Relaxed structures: Mo2PTe2

In Mo2PTe2, every Te atom was replaced by S or Se. Each began in the structure of Mo2PTe2, and the atoms and the lattice relaxed within its symmetry.

Mo2PTe2 (R-3m), spin-polarized, unstable to distortion according to a learned potential, relaxed in r2SCAN+rVV10 (VASP):
{"group": "R-3m", "cell": {"a": 3.757, "c": 27.45}, "sites": [["Mo", "6c", 0, 0, 0.3712], ["P", "3a", 0, 0, 0], ["Te", "6c", 0, 0, 0.2284]]}

Mo2PS2 (R-3m), unstable to distortion according to a learned potential, relaxed in r2SCAN+rVV10 (VASP):
{"group": "R-3m", "cell": {"a": 3.163, "c": 28.707}, "sites": [["Mo", "6c", 0, 0, 0.3953], ["P", "3a", 0, 0, 0], ["S", "6c", 0, 0, 0.2186]]}

Mo2PSe2 (R-3m), unstable to distortion according to a learned potential, relaxed in r2SCAN+rVV10 (VASP):
{"group": "R-3m", "cell": {"a": 3.636, "c": 24.914}, "sites": [["Mo", "6c", 0, 0, 0.378], ["P", "3a", 0, 0, 0], ["Se", "6c", 0, 0, 0.223]]}

Mo2PSe2 (R-3m), held on the lattice of Mo2PTe2, spin-polarized, relaxed in PBE+D3(BJ) (VASP):
{"group": "R-3m", "cell": {"a": 3.726, "c": 26.086}, "sites": [["Mo", "6c", 0, 0, 0.3749], ["P", "3a", 0, 0, 0], ["Se", "6c", 0, 0, 0.2302]]}
